Relaxed structures: Ag7Ni2

The crystal structure of Ag7Ni2 was changed from I4/mmm to Immm or Fmmm. The composition was held, and the atoms and the lattice relaxed within each structure's symmetry.

Ag7Ni2 (I4/mmm), started as I4/mmm, relaxed in SOGGA11 (VASP):
{"group": "I4/mmm", "cell": {"a": 2.906, "c": 35.89}, "sites": [["Ag", "2a", 0, 0, 0], ["Ag", "4e", 0, 0, 0.22], ["Ag", "4e", 0, 0, 0.3402], ["Ag", "4e", 0, 0, 0.44], ["Ni", "4e", 0, 0, 0.1099]]}

Ag7Ni2 (I4/mmm), started as Immm, spin-polarized, relaxed in r2SCAN (VASP):
{"group": "I4/mmm", "cell": {"a": 2.867, "c": 34.587}, "sites": [["Ag", "2a", 0, 0, 0], ["Ag", "4e", 0, 0, 0.121], ["Ag", "4e", 0, 0, 0.3185], ["Ag", "4e", 0, 0, 0.4395], ["Ni", "4e", 0, 0, 0.2327]]}

Ag7Ni2 (I4/mmm), started as Immm, spin-polarized, relaxed in PBEsol (VASP):
{"group": "I4/mmm", "cell": {"a": 2.834, "c": 34.143}, "sites": [["Ag", "2a", 0, 0, 0], ["Ag", "4e", 0, 0, 0.1206], ["Ag", "4e", 0, 0, 0.3192], ["Ag", "4e", 0, 0, 0.4397], ["Ni", "4e", 0, 0, 0.232]]}

Ag7Ni2 (I4/mmm), started as Immm, spin-polarized, relaxed in SOGGA11 (VASP):
{"group": "I4/mmm", "cell": {"a": 2.926, "c": 35.679}, "sites": [["Ag", "2a", 0, 0, 0], ["Ag", "4e", 0, 0, 0.1202], ["Ag", "4e", 0, 0, 0.3196], ["Ag", "4e", 0, 0, 0.4399], ["Ni", "4e", 0, 0, 0.2315]]}

Ag7Ni2 (Fmmm), relaxed in PBEsol (VASP):
{"group": "Fmmm", "cell": {"a": 3.939, "b": 11.686, "c": 11.9}, "sites": [["Ag", "4a", 0, 0, 0], ["Ag", "8h", 0, 0.1627, 0.5], ["Ag", "16m", 0, 0.1594, 0.1689], ["Ni", "8i", 0, 0, 0.3254]]}

Ag7Ni2 (Fmmm), relaxed in SOGGA11 (VASP):
{"group": "Fmmm", "cell": {"a": 4.066, "b": 12.13, "c": 12.29}, "sites": [["Ag", "4a", 0, 0, 0], ["Ag", "8h", 0, 0.1621, 0.5], ["Ag", "16m", 0, 0.1591, 0.1688], ["Ni", "8i", 0, 0, 0.3247]]}
